Trigonal SnZr2WTe8 from first principles

This crystal was modelled from SnHf2MoS8 (P3m1; itself made from SnS2 by substitution) by replacing Hf by Zr, then replacing Mo by W, then replacing S by Te.

The geometry is from rev-vdW-DF2 (VASP, 450 eV cutoff) under symmetry constraints. Single-point runs followed with r2SCAN (GPAW).

Computing times, on virtual CPUs of a shared server
Method | k-points | One run
rev-vdW-DF2 (VASP) | 9×9×1 | not given
r2SCAN (GPAW) | 9×9×1 | 13 min on 8 CPUs
One run is the wall time to compute the 12-atom cell from scratch, at fixed geometry with those k-points, plus any analysis of its bands, orbitals and charges, which differs between methods.

A machine-learned potential finds that this structure, once disturbed, distorts and gains at least 45 meV per atom. The density of states is a broadened average over interpolated bands, and can be 20% or more from the value at the Fermi level itself.

Method | Formation energy (eV/atom) | Volume per atom (Å³) | Density of states within 0.4 eV of E_F (states/eV per atom)
rev-vdW-DF2 | −0.389 | 29.08 | 0.55
r2SCAN | n/a | n/a | 0.45

It has no band gap in rev-vdW-DF2, and the states at the Fermi level are mainly Te p and W d. Local-orbital optB88-vdW in the program CP2K disagrees on the volume per atom, giving 31.46 Å³.

The crystal is trigonal (P3m1). Its primitive cell in POSCAR format:
SnZr2WTe8
1.0
3.8993 0 0
-1.9496 3.3769 0
0 0 26.5056
Te W Sn Zr
8 1 1 2
Direct
0.3333 0.6667 0.0596
0.6667 0.3333 0.1745
0.3333 0.6667 0.3172
0.6667 0.3333 0.4337
0.3333 0.6667 0.5714
0.6667 0.3333 0.6855
0.3333 0.6667 0.8232
0.6667 0.3333 0.9352
0 0 0.9973
0 0 0.2461
0 0 0.5024
0 0 0.7541